Relaxed structures: MoO3

In MoO3, one Mo atom in 8 was replaced by Cr, Co or Ru. All runs used one cell of 32 atoms, in which the atoms and the lattice relaxed.

Cr substituting for Mo in MoO3 (P21/m), 1 in 8, relaxed in r2SCAN+rVV10:
32
Lattice="0 -7.2789 0 2.2664 -3.6394 6.8575 -7.8416 3.6394 -0.007" pbc="T T T"
O 0.027 -6.315 0.921
O 0.027 -2.783 0.921
O -3.949 -2.715 0.908
O -3.949 0.896 0.908
O -5.789 -4.549 1.229
O -1.886 -4.549 1.211
O -5.9 -0.91 1.17
O -1.856 -0.91 1.251
Cr 0.353 -4.549 1.383
Mo -3.578 -0.91 1.436
Mo -3.59 -4.549 1.456
Mo 0.33 -0.91 1.451
O 0.155 -4.549 2.917
O 0.164 -8.189 3.113
O -3.764 -4.549 3.12
O -3.798 -0.91 3.093
O -1.769 -6.347 3.742
O -1.769 -2.751 3.742
O -5.742 -2.682 3.776
O -5.742 0.862 3.776
Mo -5.902 -6.368 5.44
Mo -1.971 -6.37 5.402
Mo -5.902 -2.73 5.44
Mo -1.971 -2.728 5.402
O -3.697 -6.379 5.603
O -3.697 -2.719 5.603
O 0.211 -6.355 5.662
O 0.211 -2.743 5.662
O -1.645 -8.189 5.946
O -5.572 -4.549 5.939
O -1.665 -4.549 5.972
O -5.575 -0.91 6.013

Cr substituting for Mo in MoO3 (P21/m), 1 in 8, relaxed in rVV10:
32
Lattice="0 -7.3488 0 2.2894 -3.6744 7.0368 -7.9144 3.6744 -0.0094" pbc="T T T"
O -3.99 -2.741 0.936
O -3.99 0.904 0.936
O 0.02 -6.367 0.954
O 0.02 -2.819 0.954
O -1.908 -4.593 1.246
O -5.951 -0.919 1.213
O -5.85 -4.593 1.253
O -1.879 -0.919 1.283
Cr 0.349 -4.593 1.447
Mo -3.635 -4.593 1.498
Mo -3.625 -0.919 1.479
Mo 0.319 -0.919 1.486
O 0.156 -4.593 3.005
O 0.166 -8.267 3.172
O -3.803 -4.593 3.184
O -3.833 -0.919 3.159
O -1.78 -6.402 3.855
O -1.78 -2.785 3.855
O -5.796 -2.69 3.883
O -5.796 0.853 3.883
Mo -1.975 -6.43 5.537
Mo -1.975 -2.756 5.537
Mo -5.943 -6.431 5.569
Mo -5.943 -2.755 5.569
O -3.726 -6.442 5.742
O -3.726 -2.744 5.742
O 0.221 -6.417 5.809
O 0.221 -2.769 5.809
O -1.655 -8.267 6.092
O -5.616 -4.593 6.053
O -1.676 -4.593 6.124
O -5.622 -0.919 6.174

Co substituting for Mo in MoO3 (P21/m), 1 in 8, spin-polarized, relaxed in r2SCAN+rVV10:
32
Lattice="0 -7.3255 0 2.2346 -3.6628 6.8298 -7.7689 3.6628 0.0041" pbc="T T T"
O 0.045 -6.436 0.899
O -3.909 -2.738 0.93
O 0.045 -2.721 0.899
O -3.909 0.907 0.93
O -5.913 -0.916 1.037
O -1.83 -4.578 1.174
Co 0.145 -4.578 1.238
O -5.669 -4.578 1.277
O -1.859 -0.916 1.291
Mo -3.564 -4.578 1.462
Mo -3.577 -0.916 1.457
Mo 0.358 -0.916 1.483
O 0.111 -4.578 2.847
O 0.18 -8.241 3.145
O -3.679 -4.578 3.126
O -3.806 -0.916 3.113
O -1.741 -6.38 3.723
O -1.741 -2.777 3.723
O -5.69 -2.74 3.785
O -5.69 0.909 3.785
Mo -1.939 -6.409 5.384
Mo -1.939 -2.748 5.384
Mo -5.84 -6.418 5.453
Mo -5.84 -2.739 5.453
O -3.667 -6.409 5.586
O -3.667 -2.748 5.586
O 0.199 -6.381 5.666
O 0.199 -2.775 5.666
O -1.634 -8.241 5.915
O -5.559 -4.578 6.006
O -1.653 -4.578 5.952
O -5.514 -0.916 5.964

Co substituting for Mo in MoO3 (P21/m), 1 in 8, spin-polarized, relaxed in rVV10:
32
Lattice="0 -7.3993 0 2.2676 -3.6996 6.9885 -7.861 3.6996 -0.0032" pbc="T T T"
O 0.025 -6.501 0.919
O 0.025 -2.748 0.919
O -3.953 -2.765 0.953
O -5.969 -0.925 1.048
O -3.953 0.915 0.953
O -1.859 -4.625 1.2
O -5.746 -4.625 1.304
Co 0.212 -4.625 1.29
O -1.881 -0.925 1.329
Mo -3.604 -4.625 1.5
Mo -3.624 -0.925 1.492
Mo 0.355 -0.925 1.524
O 0.121 -4.625 2.926
O 0.185 -8.324 3.21
O -3.718 -4.625 3.188
O -3.863 -0.925 3.168
O -1.756 -6.446 3.822
O -1.756 -2.803 3.822
O -5.759 -2.761 3.871
O -5.759 0.911 3.871
Mo -1.953 -6.474 5.505
Mo -1.953 -2.775 5.505
Mo -5.901 -6.481 5.561
Mo -5.901 -2.768 5.561
O -3.705 -6.476 5.707
O -3.705 -2.773 5.707
O 0.207 -6.449 5.791
O 0.207 -2.8 5.791
O -1.652 -8.324 6.046
O -5.611 -4.625 6.105
O -1.671 -4.625 6.089
O -5.578 -0.925 6.092

Ru substituting for Mo in MoO3 (P21/m), 1 in 8, spin-polarized, relaxed in r2SCAN+rVV10:
32
Lattice="0 -7.4007 0 2.2241 -3.7003 6.8157 -7.792 3.7003 0.0186" pbc="T T T"
O 0.027 -6.55 0.907
O -3.877 -2.776 0.908
O 0.027 -2.701 0.907
O -3.877 0.925 0.908
O -5.848 -0.925 1.132
O -1.852 -4.625 1.157
O -5.693 -4.625 1.282
Ru 0.215 -4.625 1.322
O -1.861 -0.925 1.289
Mo -3.595 -4.625 1.444
Mo -3.586 -0.925 1.42
Mo 0.355 -0.925 1.505
O 0.051 -4.625 3.006
O -3.692 -4.625 3.109
O -3.849 -0.925 3.072
O 0.181 -8.326 3.167
O -1.803 -6.482 3.728
O -1.803 -2.769 3.728
O -5.703 -2.788 3.765
O -5.703 0.937 3.765
Mo -5.87 -6.492 5.428
Mo -1.972 -6.479 5.389
Mo -5.87 -2.759 5.428
Mo -1.972 -2.772 5.389
O -3.699 -6.462 5.616
O 0.192 -6.456 5.622
O -3.699 -2.789 5.616
O 0.192 -2.794 5.622
O -1.678 -8.326 5.899
O -1.675 -4.625 5.923
O -5.554 -0.925 5.901
O -5.596 -4.625 5.995

Ru substituting for Mo in MoO3 (P21/m), 1 in 8, spin-polarized, relaxed in rVV10:
32
Lattice="0 -7.4778 0 2.2438 -3.7389 6.9884 -7.8618 3.7389 0.0192" pbc="T T T"
O 0.022 -6.625 0.93
O -3.913 -2.804 0.934
O 0.022 -2.722 0.93
O -3.913 0.935 0.934
O -1.872 -4.674 1.179
O -5.902 -0.935 1.155
O -5.747 -4.674 1.328
O -1.886 -0.935 1.333
Ru 0.203 -4.674 1.355
Mo -3.64 -4.674 1.483
Mo -3.635 -0.935 1.46
Mo 0.344 -0.935 1.555
O 0.052 -4.674 3.068
O -3.903 -0.935 3.134
O 0.177 -8.413 3.239
O -3.713 -4.674 3.17
O -1.818 -6.545 3.84
O -1.818 -2.802 3.84
O -5.751 -2.83 3.874
O -5.751 0.96 3.874
Mo -1.976 -6.545 5.525
Mo -1.976 -2.802 5.525
Mo -5.908 -6.558 5.559
Mo -5.908 -2.79 5.559
O -3.728 -6.528 5.761
O 0.199 -6.528 5.764
O -3.728 -2.819 5.761
O 0.199 -2.819 5.764
O -1.694 -8.413 6.043
O -5.603 -0.935 6.028
O -5.64 -4.674 6.146
O -1.683 -4.674 6.071
